Relaxed structures: InGaPAs

A uniaxial stress strained InGaPAs along [010]. Positive strain is tensile. Indices refer to the conventional cell of the ordered crystal (I212121). On the tetragonal axes of the simpler crystal in which P and As aren't told apart, [010] is of the type <110>. The atoms and the rest of the lattice relaxed, so that the only stress is the imposed one.

InGaPAs (I212121), relaxed in PBE (SIESTA):
{"group": "I2_12_12_1", "cell": {"a": 5.86, "b": 5.863, "c": 11.815}, "sites": [["As", "4c", 0, 0.25, 0.1154], ["Ga", "4b", 0.25, 0.4872, 0.5], ["In", "4a", 0.2386, 0, 0.75], ["P", "4c", 0, 0.25, 0.615]]}

InGaPAs (I212121), -0.5% uniaxial strain along [010], relaxed in PBEsol (VASP):
{"group": "I2_12_12_1", "cell": {"a": 5.723, "b": 5.758, "c": 11.607}, "sites": [["As", "4c", 0, 0.25, 0.6351], ["Ga", "4a", 0.2371, 0.5, 0.25], ["In", "4b", 0.25, 0.0116, 0], ["P", "4c", 0, 0.25, 0.1355]]}

InGaPAs (I212121), -0.5% uniaxial strain along [010], relaxed in PBE (SIESTA):
{"group": "I2_12_12_1", "cell": {"a": 5.834, "b": 5.869, "c": 11.834}, "sites": [["As", "4c", 0, 0.25, 0.6346], ["Ga", "4a", 0.2372, 0.5, 0.25], ["In", "4b", 0.25, 0.0113, 0], ["P", "4c", 0, 0.25, 0.135]]}

InGaPAs (I212121), -1% uniaxial strain along [010], relaxed in PBEsol (VASP):
{"group": "I2_12_12_1", "cell": {"a": 5.694, "b": 5.768, "c": 11.626}, "sites": [["As", "4c", 0, 0.25, 0.635], ["Ga", "4a", 0.2371, 0.5, 0.25], ["In", "4b", 0.25, 0.0116, 0], ["P", "4c", 0, 0.25, 0.1355]]}

InGaPAs (I212121), -1% uniaxial strain along [010], relaxed in PBE (SIESTA):
{"group": "I2_12_12_1", "cell": {"a": 5.805, "b": 5.878, "c": 11.854}, "sites": [["As", "4c", 0, 0.25, 0.6346], ["Ga", "4a", 0.2371, 0.5, 0.25], ["In", "4b", 0.25, 0.0113, 0], ["P", "4c", 0, 0.25, 0.135]]}

InGaPAs (I212121), -1.5% uniaxial strain along [010], relaxed in PBEsol (VASP):
{"group": "I2_12_12_1", "cell": {"a": 5.665, "b": 5.778, "c": 11.646}, "sites": [["As", "4c", 0, 0.25, 0.635], ["Ga", "4a", 0.2371, 0.5, 0.25], ["In", "4b", 0.25, 0.0116, 0], ["P", "4c", 0, 0.25, 0.1355]]}

InGaPAs (I212121), -1.5% uniaxial strain along [010], relaxed in PBE (SIESTA):
{"group": "I2_12_12_1", "cell": {"a": 5.776, "b": 5.888, "c": 11.874}, "sites": [["As", "4c", 0, 0.25, 0.6346], ["Ga", "4a", 0.2372, 0.5, 0.25], ["In", "4b", 0.25, 0.0114, 0], ["P", "4c", 0, 0.25, 0.1351]]}

InGaPAs (I212121), -1.5% uniaxial strain along [010], other dimensions held, relaxed in PBEsol (VASP):
{"group": "I2_12_12_1", "cell": {"a": 5.665, "b": 5.748, "c": 11.587}, "sites": [["As", "4c", 0, 0.25, 0.6351], ["Ga", "4a", 0.2371, 0.5, 0.25], ["In", "4b", 0.25, 0.0116, 0], ["P", "4c", 0, 0.25, 0.1356]]}

InGaPAs (I212121), -1.5% uniaxial strain along [010], other dimensions held, relaxed in PBE (SIESTA):
{"group": "I2_12_12_1", "cell": {"a": 5.776, "b": 5.861, "c": 11.816}, "sites": [["As", "4c", 0, 0.25, 0.6347], ["Ga", "4a", 0.2372, 0.5, 0.25], ["In", "4b", 0.25, 0.0115, 0], ["P", "4c", 0, 0.25, 0.1351]]}
